Relaxed structures: HgMgTe2

One point defect at a time was put into HgMgTe2: Hg-on-Te antisite (next to 1 Hg and 3 Mg); Te-on-Hg antisite. The perfect cell has 28 atoms. Its lattice was held, and the atoms relaxed.

HgMgTe2 (R3m), relaxed in LDA (SIESTA):
{"group": "R3m", "cell": {"a": 4.572, "c": 22.038}, "sites": [["Hg", "3a", 0, 0, 0.9996], ["Mg", "3a", 0, 0, 0.4986], ["Te", "3a", 0, 0, 0.1271], ["Te", "3a", 0, 0, 0.6247]]}

A neutral Hg-on-Te antisite (next to 1 Hg and 3 Mg) in HgMgTe2 (R3m), 28-atom cell, relaxed in r2SCAN (VASP):
28
Lattice="4.624 -5.3394 -7.4775 6.9361 1.3348 7.4775 -2.312 -6.6742 7.4775" pbc="T T T"
Hg 4.6 -6.088 -3.322
Te 4.575 -2.776 -1.198
Te 7.039 -6.665 -0.984
Te 2.28 -6.801 -0.93
Hg 2.062 -4.06 -0.368
Hg 4.829 -8.221 -0.162
Hg 6.999 -3.844 -0.232
Hg 2.304 -10.901 1.456
Te 2.302 -4.065 2.634
Te 4.745 -7.94 2.725
Te 6.934 -3.874 2.719
Mg 2.331 -9.075 3.503
Mg 4.645 -5.277 3.537
Mg 6.935 -9.407 3.675
Mg 0.004 -5.261 3.691
Mg 8.763 -5.602 3.821
Mg 2.721 -1.612 3.756
Mg 6.928 -1.256 3.791
Te 4.598 -5.352 6.356
Te 7.138 -9.483 6.472
Te -0.202 -5.49 6.466
Te 6.933 -0.977 6.583
Hg 2.213 -6.698 7.174
Hg 4.879 -2.697 7.298
Hg 6.76 -6.867 7.38
Te 2.335 -6.686 10.127
Te 6.852 -6.575 10.244
Te 4.599 -2.73 10.202

A neutral Hg-on-Te antisite (next to 1 Hg and 3 Mg) in HgMgTe2 (R3m), 28-atom cell, relaxed in PBEsol (VASP):
28
Lattice="4.5973 -5.3085 -7.4262 6.8959 1.3271 7.4262 -2.2986 -6.6356 7.4262" pbc="T T T"
Hg 4.574 -5.805 -3.126
Te 4.575 -2.769 -1.181
Te 6.973 -6.667 -0.962
Te 2.252 -6.732 -0.912
Hg 2.092 -3.976 -0.32
Hg 4.706 -8.171 -0.186
Hg 6.977 -3.885 -0.213
Hg 2.288 -10.915 1.369
Te 2.279 -4.026 2.61
Te 4.692 -7.919 2.677
Te 6.895 -3.858 2.684
Mg 2.311 -9.128 3.451
Mg 4.615 -5.262 3.506
Mg 6.896 -9.346 3.637
Mg 0.007 -5.261 3.667
Mg 2.639 -1.546 3.711
Mg 8.791 -5.529 3.77
Mg 6.88 -1.255 3.78
Te 4.594 -5.327 6.316
Te 7.111 -9.456 6.431
Te -0.214 -5.498 6.435
Te 6.887 -0.949 6.563
Hg 2.226 -6.647 7.119
Hg 4.836 -2.675 7.243
Hg 6.749 -6.842 7.314
Te 2.326 -6.649 10.03
Te 4.589 -2.71 10.117
Te 6.819 -6.574 10.153

A neutral Hg-on-Te antisite (next to 1 Hg and 3 Mg) in HgMgTe2 (R3m), 28-atom cell, relaxed in LDA (SIESTA):
28
Lattice="4.5724 -5.2797 -7.346 6.8585 1.3199 7.346 -2.2862 -6.5996 7.346" pbc="T T T"
Hg 4.555 -4.848 -5.95
Hg 4.554 -6.66 -3.457
Te 4.563 -2.629 -1.273
Te 6.907 -6.482 -0.968
Te 2.246 -6.525 -0.937
Hg 2.181 -3.775 -0.261
Hg 4.639 -7.974 -0.22
Hg 6.902 -3.713 -0.194
Te 4.625 -7.945 2.639
Te 2.281 -4.023 2.607
Te 6.768 -3.748 2.681
Mg 2.286 -9.382 3.208
Mg 4.574 -5.304 3.493
Mg 2.766 -1.526 3.65
Mg 6.805 -9.344 3.684
Mg 8.624 -5.477 3.686
Mg -0.004 -5.217 3.705
Mg 6.896 -1.151 3.869
Te 4.606 -5.176 6.276
Te 7.105 -9.321 6.463
Te -0.26 -5.367 6.459
Te 6.849 -0.79 6.676
Hg 2.22 -6.505 6.934
Hg 6.777 -6.677 7.242
Hg 4.732 -2.514 7.206
Te 2.413 -6.597 9.863
Te 4.505 -2.726 10.042
Te 6.851 -6.537 10.073

A neutral Te-on-Hg antisite in HgMgTe2 (R3m), 28-atom cell, relaxed in r2SCAN (VASP):
{"group": "R3", "cell": {"a": 12.234, "c": 22.432}, "sites": [["Hg", "9b", 0.0372, 0.232, 0.6733], ["Hg", "9b", 0.1552, 0.7172, 0.0043], ["Mg", "3a", 0, 0, 0.501], ["Mg", "9b", 0.047, 0.2292, 0.1651], ["Mg", "9b", 0.1422, 0.7156, 0.4983], ["Te", "3a", 0, 0, 0.1264], ["Te", "3a", 0, 0, 0.6262], ["Te", "3a", 0, 0, 0.9552], ["Te", "9b", 0.0487, 0.2404, 0.7982], ["Te", "9b", 0.0509, 0.2403, 0.2904], ["Te", "9b", 0.1233, 0.7194, 0.6217], ["Te", "9b", 0.1455, 0.7167, 0.1292]]}

A neutral Te-on-Hg antisite in HgMgTe2 (R3m), 28-atom cell, relaxed in PBEsol (VASP):
{"group": "R3", "cell": {"a": 12.163, "c": 22.279}, "sites": [["Hg", "9b", 0.0519, 0.8225, 0.6615], ["Hg", "9b", 0.1384, 0.4334, 0.9938], ["Mg", "3a", 0, 0, 0.4983], ["Mg", "9b", 0.0486, 0.8104, 0.1685], ["Mg", "9b", 0.1541, 0.4402, 0.5014], ["Te", "3a", 0, 0, 0.0468], ["Te", "3a", 0, 0, 0.3725], ["Te", "3a", 0, 0, 0.8797], ["Te", "9b", 0.0498, 0.8114, 0.5368], ["Te", "9b", 0.052, 0.7889, 0.0445], ["Te", "9b", 0.1402, 0.4244, 0.8687], ["Te", "9b", 0.1456, 0.4268, 0.3756]]}

A neutral Te-on-Hg antisite in HgMgTe2 (R3m), 28-atom cell, relaxed in LDA (SIESTA):
{"group": "R3", "cell": {"a": 12.097, "c": 22.038}, "sites": [["Hg", "9b", 0.0512, 0.8202, 0.6616], ["Hg", "9b", 0.139, 0.4304, 0.9933], ["Mg", "3a", 0, 0, 0.4965], ["Mg", "9b", 0.0501, 0.8114, 0.1709], ["Mg", "9b", 0.1584, 0.4432, 0.5004], ["Te", "3a", 0, 0, 0.0487], ["Te", "3a", 0, 0, 0.37], ["Te", "3a", 0, 0, 0.8839], ["Te", "9b", 0.0509, 0.8126, 0.5362], ["Te", "9b", 0.0521, 0.7865, 0.046], ["Te", "9b", 0.1389, 0.4211, 0.8676], ["Te", "9b", 0.1447, 0.4266, 0.3743]]}
